MgGePN (I212121)

MgGePN was derived from MgGeP2 (I-42d) by replacing 50% of the P by N in an ordered pattern.

The geometry is from r2SCAN (VASP, 520 eV cutoff) under symmetry constraints. Single-point runs followed with the hybrid HSE06 (VASP). Values from PBEsol (VASP) follow a separate relaxation.

Computing times, on virtual CPUs of a shared Intel Xeon server
Method | k-points | One run
r2SCAN (VASP) | 6×6×6 | 3 min on 2 CPUs
PBEsol (VASP) | 6×6×6 | 2.6 min on 1 CPU
r2SCAN+D3(BJ) (VASP) | 6×6×6 | 6.1 min on 1 CPU
HLE17 (VASP) | 6×6×6 | 5.6 min on 1 CPU
HSE06 (VASP) | 3×3×3 | 5.7 min on 6 CPUs
One run is the wall time to compute the 8-atom cell from scratch, at fixed geometry with those k-points, plus any analysis of its bands, orbitals and charges, which differs between methods. Semilocal runs correct the energies, forces and stresses of HSE06 (VASP) for a coarse k-mesh, and a single run's time leaves them out.

The formation energy's elemental references include orthorhombic P. The thermal expansion is from quasi-harmonic theory to first order, for the perfect crystal. Against 74 measured crystals, r2SCAN's mean coefficient was typically 10% off, and one time in ten 30% or more. PBEsol's was no worse, at 9% and 21%. The phonons were computed in supercells, with k-meshes of their own. The learned potential's expansion is only a rough guide: typically 10% off PBEsol's, and at times a third or more. The HSE06 k-mesh is coarse, which can put its gap about 0.05 eV off.

Orthorhombic, I212121 (No. 24), with a = 5.186 Å, b = 5.302 Å, c = 9.369 Å
Mg 4c (0, 1/4, 0.583)
N 4b (1/4, 0.448, 0)
P 4a (0.240, 0, 1/4)
Ge 4c (0, 1/4, 0.105)

Property | Method and value
Band gap (eV) | r2SCAN gives 0.72, HSE06 gives 1.14, PBEsol gives 0.33
Formation energy (eV/atom) | r2SCAN gives −0.367, PBEsol gives −0.310
Volume per atom (Å³) | r2SCAN gives 16.10, PBEsol gives 16.02
Mean linear thermal expansion coefficient at 300 K (10⁻⁶/K) | r2SCAN gives 5.14, PBEsol gives 4.32

In r2SCAN the gap is direct; the valence edge is mainly P p and N p.

At 0 K, r2SCAN finds no imaginary vibration at the zone centre. Its r2SCAN energy of mixing from MgGeP2 and MgGeN2 in the I-42d structure is +210 meV/atom.